Relaxed structures: Ga3PAs2

One point defect at a time was put into Ga3PAs2: P vacancy; Ga interstitial. The perfect cell has 24 atoms. Its lattice was held, and the atoms relaxed.

A neutral P vacancy in Ga3PAs2 (P3m1), 24-atom cell, relaxed in PBEsol (VASP):
{"group": "P3m1", "cell": {"a": 7.899, "c": 9.672}, "sites": [["As", "1b", "1/3", "2/3", 0.7436], ["As", "1c", "2/3", "1/3", 0.4175], ["As", "3d", 0.157, 0.314, 0.4058], ["As", "3d", 0.3288, 0.1644, 0.762], ["Ga", "1a", 0, 0, 0.2602], ["Ga", "1b", "1/3", "2/3", 0.0022], ["Ga", "1c", "2/3", "1/3", 0.6762], ["Ga", "3d", 0.0059, 0.5029, 0.3352], ["Ga", "3d", 0.1637, 0.3274, 0.6622], ["Ga", "3d", 0.3364, 0.1682, 0.0183], ["P", "3d", 0.0032, 0.5016, 0.0889]]}

A neutral Ga interstitial in Ga3PAs2 (P3m1), 24-atom cell, relaxed in PBEsol (VASP):
25
Lattice="7.8988 0 0 -3.9494 6.8406 0 0 0 9.6724" pbc="T T T"
Ga -1.924 3.391 0.095
Ga 2.082 3.391 0.095
Ga -3.87 6.763 0.095
Ga 0.079 6.795 0.289
P 0.079 2.235 0.683
P 4.029 2.254 0.845
P -1.913 5.645 0.845
P 2.071 5.645 0.845
Ga 0.078 2.235 2.99
Ga 4.028 2.265 3.176
Ga -1.923 5.64 3.176
Ga 2.079 5.64 3.176
As 2.088 1.075 4.003
As 5.968 1.075 4.003
As 4.028 4.515 4.049
As 0.078 4.556 4.003
Ga 0.079 2.235 5.566
Ga 2.153 1.037 6.533
Ga 5.905 1.037 6.534
Ga 4.029 4.515 6.471
Ga 0.08 4.629 6.534
As -1.923 3.391 7.326
As 2.082 3.39 7.326
As -3.87 6.763 7.326
As 0.079 6.795 7.517
